Relaxed structures: Nb2Ir9Rh

In Nb2Ir9Rh, one Rh atom in 4 was replaced by Co or Au. All runs used one cell of 48 atoms, in which the atoms and the lattice relaxed.

Nb2Ir9Rh (P4/mmm), relaxed in PBEsol:
{"group": "P4/mmm", "cell": {"a": 3.86, "c": 11.602}, "sites": [["Ir", "1c", 0.5, 0.5, 0], ["Ir", "2e", 0, 0.5, 0.5], ["Ir", "2h", 0.5, 0.5, 0.3328], ["Ir", "4i", 0, 0.5, 0.1653], ["Nb", "2g", 0, 0, 0.3309], ["Rh", "1a", 0, 0, 0]]}

Co substituting for Rh in Nb2Ir9Rh (P4/mmm), 1 in 4, spin-polarized, relaxed in PBEsol:
{"group": "I4/mmm", "cell": {"a": 7.714, "c": 23.168}, "sites": [["Co", "2a", 0, 0, 0], ["Ir", "8h", 0.249, 0.249, 0], ["Ir", "16m", 0.2499, 0.2499, 0.1662], ["Ir", "16n", 0, 0.2489, 0.0819], ["Ir", "16n", 0, 0.2498, 0.4174], ["Ir", "16n", 0, 0.2501, 0.2499], ["Nb", "4e", 0, 0, 0.1653], ["Nb", "4e", 0, 0, 0.3346], ["Nb", "8g", 0, 0.5, 0.1651], ["Rh", "2b", 0, 0, 0.5], ["Rh", "4c", 0, 0.5, 0]]}

Au substituting for Rh in Nb2Ir9Rh (P4/mmm), 1 in 4, relaxed in PBEsol:
{"group": "I4/mmm", "cell": {"a": 7.735, "c": 23.232}, "sites": [["Au", "2a", 0, 0, 0], ["Ir", "8h", 0.2466, 0.2466, 0.5], ["Ir", "16m", 0.2497, 0.2497, 0.3334], ["Ir", "16n", 0, 0.249, 0.4173], ["Ir", "16n", 0, 0.2493, 0.2502], ["Ir", "16n", 0, 0.2557, 0.0842], ["Nb", "4e", 0, 0, 0.1648], ["Nb", "4e", 0, 0, 0.3337], ["Nb", "8g", 0, 0.5, 0.1654], ["Rh", "2b", 0, 0, 0.5], ["Rh", "4c", 0, 0.5, 0]]}
